Relaxed structures: Hf2Sn2S5Se3

In Hf2Sn2S5Se3, every Hf atom was replaced by Ti or Zr. Each began in the structure of Hf2Sn2S5Se3, and the atoms and the lattice relaxed within its symmetry.

Hf2Sn2S5Se3 (P3m1), relaxed in rev-vdW-DF2 (Quantum ESPRESSO):
{"group": "P3m1", "cell": {"a": 3.709, "c": 23.937}, "sites": [["Hf", "1a", 0, 0, 0.2467], ["Hf", "1a", 0, 0, 0.9962], ["S", "1b", "1/3", "2/3", 0.5611], ["S", "1b", "1/3", "2/3", 0.8162], ["S", "1c", "2/3", "1/3", 0.1888], ["S", "1c", "2/3", "1/3", 0.4371], ["S", "1c", "2/3", "1/3", 0.9382], ["Se", "1b", "1/3", "2/3", 0.0633], ["Se", "1b", "1/3", "2/3", 0.3139], ["Se", "1c", "2/3", "1/3", 0.6856], ["Sn", "1a", 0, 0, 0.499], ["Sn", "1a", 0, 0, 0.7539]]}

Ti2Sn2S5Se3 (P3m1), relaxed in rev-vdW-DF2 (Quantum ESPRESSO):
{"group": "P3m1", "cell": {"a": 3.613, "c": 23.662}, "sites": [["S", "1b", "1/3", "2/3", 0.5596], ["S", "1b", "1/3", "2/3", 0.823], ["S", "1c", "2/3", "1/3", 0.1874], ["S", "1c", "2/3", "1/3", 0.4313], ["S", "1c", "2/3", "1/3", 0.9451], ["Se", "1b", "1/3", "2/3", 0.0643], ["Se", "1b", "1/3", "2/3", 0.3068], ["Se", "1c", "2/3", "1/3", 0.6883], ["Sn", "1a", 0, 0, 0.4954], ["Sn", "1a", 0, 0, 0.7587], ["Ti", "1a", 0, 0, 0.2414], ["Ti", "1a", 0, 0, 0.9989]]}

Ti2Sn2S5Se3 (P3m1), relaxed in r2SCAN+D3(BJ) (VASP):
{"group": "P3m1", "cell": {"a": 3.599, "c": 23.783}, "sites": [["S", "1b", "1/3", "2/3", 0.5583], ["S", "1b", "1/3", "2/3", 0.8211], ["S", "1c", "2/3", "1/3", 0.1878], ["S", "1c", "2/3", "1/3", 0.4335], ["S", "1c", "2/3", "1/3", 0.9453], ["Se", "1b", "1/3", "2/3", 0.0636], ["Se", "1b", "1/3", "2/3", 0.3062], ["Se", "1c", "2/3", "1/3", 0.6896], ["Sn", "1a", 0, 0, 0.4958], ["Sn", "1a", 0, 0, 0.7586], ["Ti", "1a", 0, 0, 0.2414], ["Ti", "1a", 0, 0, 0.9988]]}

Ti2Sn2S5Se3 (P3m1), held on the lattice of Hf2Sn2S5Se3, relaxed in HSE06+D3 (VASP):
{"group": "P3m1", "cell": {"a": 3.683, "c": 24.689}, "sites": [["S", "1b", "1/3", "2/3", 0.5548], ["S", "1b", "1/3", "2/3", 0.8163], ["S", "1c", "2/3", "1/3", 0.1924], ["S", "1c", "2/3", "1/3", 0.4381], ["S", "1c", "2/3", "1/3", 0.9487], ["Se", "1b", "1/3", "2/3", 0.0592], ["Se", "1b", "1/3", "2/3", 0.3029], ["Se", "1c", "2/3", "1/3", 0.6929], ["Sn", "1a", 0, 0, 0.4963], ["Sn", "1a", 0, 0, 0.7577], ["Ti", "1a", 0, 0, 0.2421], ["Ti", "1a", 0, 0, 0.9985]]}

Ti2Sn2S5Se3 (P3m1), held on the lattice of Hf2Sn2S5Se3, relaxed in rev-vdW-DF2 (Quantum ESPRESSO):
{"group": "P3m1", "cell": {"a": 3.709, "c": 23.933}, "sites": [["S", "1b", "1/3", "2/3", 0.5569], ["S", "1b", "1/3", "2/3", 0.8212], ["S", "1c", "2/3", "1/3", 0.1902], ["S", "1c", "2/3", "1/3", 0.4325], ["S", "1c", "2/3", "1/3", 0.9477], ["Se", "1b", "1/3", "2/3", 0.0625], ["Se", "1b", "1/3", "2/3", 0.305], ["Se", "1c", "2/3", "1/3", 0.6903], ["Sn", "1a", 0, 0, 0.4946], ["Sn", "1a", 0, 0, 0.7587], ["Ti", "1a", 0, 0, 0.2415], ["Ti", "1a", 0, 0, 0.9989]]}

Ti2Sn2S5Se3 (P3m1), held on the lattice of Hf2Sn2S5Se3, relaxed in r2SCAN+D3(BJ) (VASP):
{"group": "P3m1", "cell": {"a": 3.691, "c": 24.099}, "sites": [["S", "1b", "1/3", "2/3", 0.5554], ["S", "1b", "1/3", "2/3", 0.8195], ["S", "1c", "2/3", "1/3", 0.1902], ["S", "1c", "2/3", "1/3", 0.4346], ["S", "1c", "2/3", "1/3", 0.9481], ["Se", "1b", "1/3", "2/3", 0.062], ["Se", "1b", "1/3", "2/3", 0.3041], ["Se", "1c", "2/3", "1/3", 0.6918], ["Sn", "1a", 0, 0, 0.4949], ["Sn", "1a", 0, 0, 0.7588], ["Ti", "1a", 0, 0, 0.2413], ["Ti", "1a", 0, 0, 0.9992]]}
